Relaxed structures: TaNbN2

A uniaxial stress strained TaNbN2 along [001]. Positive strain is tensile. Indices refer to the conventional cell of the ordered crystal (Cm). On the hexagonal axes of the simpler crystal in which Nb and Ta aren't told apart, [001] is of the type <11-20>. The atoms and the rest of the lattice relaxed, so that the only stress is the imposed one.

TaNbN2 (Cm), relaxed in LDA (VASP):
{"group": "Cm", "cell": {"a": 10.328, "b": 5.753, "c": 5.165, "beta": 120.01}, "sites": [["N", "4b", 0.0532, 0.2511, 0.001], ["N", "4b", 0.2495, 0.2486, 0.6055], ["N", "4b", 0.4474, 0.2492, 0.3935], ["Nb", "2a", 0.4167, 0.5, 0.6665], ["Nb", "4b", 0.25, 0.2496, 0.0002], ["Ta", "2a", 0.0827, 0, 0.3318], ["Ta", "2a", 0.0842, 0.5, 0.3348], ["Ta", "2a", 0.4165, 0, 0.6664]]}

TaNbN2 (Cm), -1.2% uniaxial strain along [001], relaxed in LDA (VASP):
{"group": "Cm", "cell": {"a": 10.332, "b": 5.764, "c": 5.103, "beta": 119.6}, "sites": [["N", "4b", 0.053, 0.251, 0.0003], ["N", "4b", 0.2495, 0.2486, 0.6043], ["N", "4b", 0.4476, 0.2492, 0.3934], ["Nb", "2a", 0.4163, 0.5, 0.6665], ["Nb", "4b", 0.25, 0.2496, 0.0014], ["Ta", "2a", 0.083, 0, 0.3327], ["Ta", "2a", 0.0845, 0.5, 0.3355], ["Ta", "2a", 0.4162, 0, 0.6666]]}

TaNbN2 (Cm), +1.2% uniaxial strain along [001], relaxed in LDA (VASP):
{"group": "Cm", "cell": {"a": 10.325, "b": 5.742, "c": 5.227, "beta": 120.41}, "sites": [["N", "4b", 0.0534, 0.2511, 0.0017], ["N", "4b", 0.2495, 0.2486, 0.6066], ["N", "4b", 0.4471, 0.2492, 0.3937], ["Nb", "2a", 0.417, 0.5, 0.6664], ["Nb", "4b", 0.25, 0.2496, 0.999], ["Ta", "2a", 0.0824, 0, 0.3311], ["Ta", "2a", 0.0839, 0.5, 0.3341], ["Ta", "2a", 0.4168, 0, 0.6663]]}

TaNbN2 (Cm), +2.4% uniaxial strain along [001], relaxed in LDA (VASP):
{"group": "Cm", "cell": {"a": 10.324, "b": 5.732, "c": 5.289, "beta": 120.81}, "sites": [["N", "4b", 0.0537, 0.2512, 0.0025], ["N", "4b", 0.2494, 0.2485, 0.6076], ["N", "4b", 0.4469, 0.2492, 0.3937], ["Nb", "2a", 0.4173, 0.5, 0.6665], ["Nb", "4b", 0.25, 0.2497, 0.998], ["Ta", "2a", 0.0821, 0, 0.3303], ["Ta", "2a", 0.0836, 0.5, 0.3334], ["Ta", "2a", 0.4171, 0, 0.6663]]}

TaNbN2 (Cm), +2.4% uniaxial strain along [001], other dimensions held, relaxed in LDA (VASP):
{"group": "Cm", "cell": {"a": 10.39, "b": 5.753, "c": 5.289, "beta": 120.6}, "sites": [["N", "4b", 0.0539, 0.2512, 0.0022], ["N", "4b", 0.2494, 0.2485, 0.6076], ["N", "4b", 0.4467, 0.2491, 0.3929], ["Nb", "2a", 0.4171, 0.5, 0.6665], ["Nb", "4b", 0.25, 0.2496, 0.9986], ["Ta", "2a", 0.0822, 0, 0.3308], ["Ta", "2a", 0.0837, 0.5, 0.3339], ["Ta", "2a", 0.4169, 0, 0.6663]]}
